Orthorhombic In4Sn3Pb from first principles

This crystal was built from InSn (I41/amd) by replacing 25% of the Sn by Pb in an ordered pattern.

Structure relaxed by PBEsol in a DFT program. Relaxed separately: the hybrid HSE06, the machine-learned potential MACE-MPA-0 and the hybrid HISS.

Computing times, on virtual CPUs of a shared Intel Xeon server
Method | k-points | One run
PBEsol | 11×11×8 | 4.9 min on 2 CPUs
HISS | 9×9×7 | 4.7 min on 16 CPUs
HSE06 | 9×9×7 | 5.7 min on 16 CPUs
MACE-MPA-0 | n/a | under 1 s on 1 CPU
One run is the wall time to compute the 8-atom cell from scratch, at fixed geometry with those k-points, plus any analysis of its bands, orbitals and charges, which differs between methods.

HSE06 tends to make a metal's bands too wide and its moments too large, so a GGA is often nearer to measurement. HISS tends to make a metal's bands too wide and its moments too large, so a GGA is often nearer to measurement. HISS is a doubly range-separated hybrid on PBE, with exact exchange only at middle range. The density of states is a broadened average over interpolated bands, and can be 20% or more from the value at the Fermi level itself.

The crystal is orthorhombic (C222). Its primitive cell in POSCAR format:
In4Sn3Pb
1.0
-2.4073 2.4073 -4.5404
2.4073 -2.4073 -4.5404
-4.87 -4.87 0
In Pb Sn
4 1 3
Direct
0.5 0 0.7453
0 0.5 0.2547
0.5 0.5 0
0 0 0.5
0 0 0
0.5 0.5 0.5
0 0.5 0.742
0.5 0 0.258

At 0 K, MACE-MPA-0 finds no imaginary vibration in a supercell of 64 atoms.

Property | PBEsol | HSE06 | MACE-MPA-0 | HISS
Formation energy (eV/atom) | 0.000 | 0.062 | 0.018 | n/a
Volume per atom (Å³) | 26.61 | 27.56 | 28.13 | 27.27
Bulk modulus (GPa) | n/a | n/a | 37 | n/a
Density of states within 0.4 eV of E_F (states/eV per atom) | 0.49 | 0.44 | n/a | 0.42

It has no band gap in PBEsol, and the states at the Fermi level are mainly Sn p and In p. It has none in HISS or HSE06 either. r2SCAN in a DFT program has no result, as its relaxation didn't settle in 14 steps.